BaMgZnGa2 (F222)

This crystal was modelled from BaMgZnGa2 (I-4m2) by rearranging the Mg and Zn atoms into a pattern of space group F222.

The geometry is from r2SCAN (VASP, 520 eV cutoff) under symmetry constraints. Values from PBEsol (VASP) and the machine-learned potential MACE-MPA-0 follow a separate relaxation.

Computing times, on virtual CPUs of a shared Intel Xeon server
Method | k-points | One run
r2SCAN (VASP) | 6×6×6 | 7.9 min on 16 CPUs
PBEsol (VASP) | 6×6×6 | 3.1 min on 12 CPUs
MACE-MPA-0 | n/a | under 1 s on 1 CPU
One run is the wall time to compute the 15-atom cell from scratch, at fixed geometry with those k-points, plus any analysis of its bands, orbitals and charges, which differs between methods.

The density of states is a broadened average over interpolated bands, and can be 20% or more from the value at the Fermi level itself. The k-mesh alone can make changes of about 3% in the density of states, so its trend here is hardly resolved.

Orthorhombic, F222 (No. 22), with a = 6.501 Å, b = 11.173 Å, c = 19.540 Å
Mg 8h (1/4, 1/4, 0.5830), 4d (1/4, 1/4, 3/4)
Zn 4c (1/4, 1/4, 1/4), 8h (1/4, 1/4, 0.0808)
Ga 8f (0, 0.1158, 0), 16k (0.021, 0.1187, 0.3337)
Ba 8g (0, 0, 0.1668), 4b (0, 0, 1/2)

Formation energy (eV/atom): r2SCAN gives −0.381, PBEsol gives −0.347, MACE-MPA-0 gives −0.334
Volume per atom (Å³): r2SCAN gives 23.65, PBEsol gives 22.96, MACE-MPA-0 gives 24.49
Bulk modulus (GPa): MACE-MPA-0 gives 36
Density of states within 0.4 eV of E_F (states/eV per atom): r2SCAN gives 0.42, PBEsol gives 0.46

It has no band gap in r2SCAN.

At 0 K, MACE-MPA-0 finds no imaginary vibration in a supercell of 60 atoms. In r2SCAN another ordering, of space group C2, lies 2 meV/atom lower.